Relaxed structures: MoC

In MoC, every C atom was replaced by B, P or Ge. Each began in the structure of MoC, and the atoms and the lattice relaxed within its symmetry.

MoB (P-6m2), relaxed in PBEsol (VASP):
{"group": "P-6m2", "cell": {"a": 2.939, "c": 2.984}, "sites": [["B", "1b", 0, 0, 0.5], ["Mo", "1e", "2/3", "1/3", 0]]}

MoB (P-6m2), relaxed in LDA (GPAW):
{"group": "P-6m2", "cell": {"a": 2.918, "c": 2.959}, "sites": [["B", "1b", 0, 0, 0.5], ["Mo", "1e", "2/3", "1/3", 0]]}

MoB (P-6m2), relaxed in r2SCAN (GPAW):
{"group": "P-6m2", "cell": {"a": 2.964, "c": 2.987}, "sites": [["B", "1b", 0, 0, 0.5], ["Mo", "1e", "2/3", "1/3", 0]]}

MoGe (P-6m2), relaxed in PBEsol (VASP):
{"group": "P-6m2", "cell": {"a": 3.168, "c": 3.578}, "sites": [["Ge", "1b", 0, 0, 0.5], ["Mo", "1e", "2/3", "1/3", 0]]}

MoGe (P-6m2), relaxed in LDA (GPAW):
{"group": "P-6m2", "cell": {"a": 3.149, "c": 3.539}, "sites": [["Ge", "1b", 0, 0, 0.5], ["Mo", "1e", "2/3", "1/3", 0]]}

MoGe (P-6m2), relaxed in r2SCAN (GPAW):
{"group": "P-6m2", "cell": {"a": 3.205, "c": 3.557}, "sites": [["Ge", "1b", 0, 0, 0.5], ["Mo", "1e", "2/3", "1/3", 0]]}

MoB (P-6m2), held on the lattice of MoC, relaxed in PBEsol (VASP):
{"group": "P-6m2", "cell": {"a": 2.893, "c": 2.807}, "sites": [["B", "1b", 0, 0, 0.5], ["Mo", "1e", "2/3", "1/3", 0]]}

MoB (P-6m2), held on the lattice of MoC, relaxed in LDA (GPAW):
{"group": "P-6m2", "cell": {"a": 2.872, "c": 2.786}, "sites": [["B", "1b", 0, 0, 0.5], ["Mo", "1e", "2/3", "1/3", 0]]}

MoB (P-6m2), held on the lattice of MoC, relaxed in r2SCAN (GPAW):
{"group": "P-6m2", "cell": {"a": 2.911, "c": 2.816}, "sites": [["B", "1b", 0, 0, 0.5], ["Mo", "1e", "2/3", "1/3", 0]]}
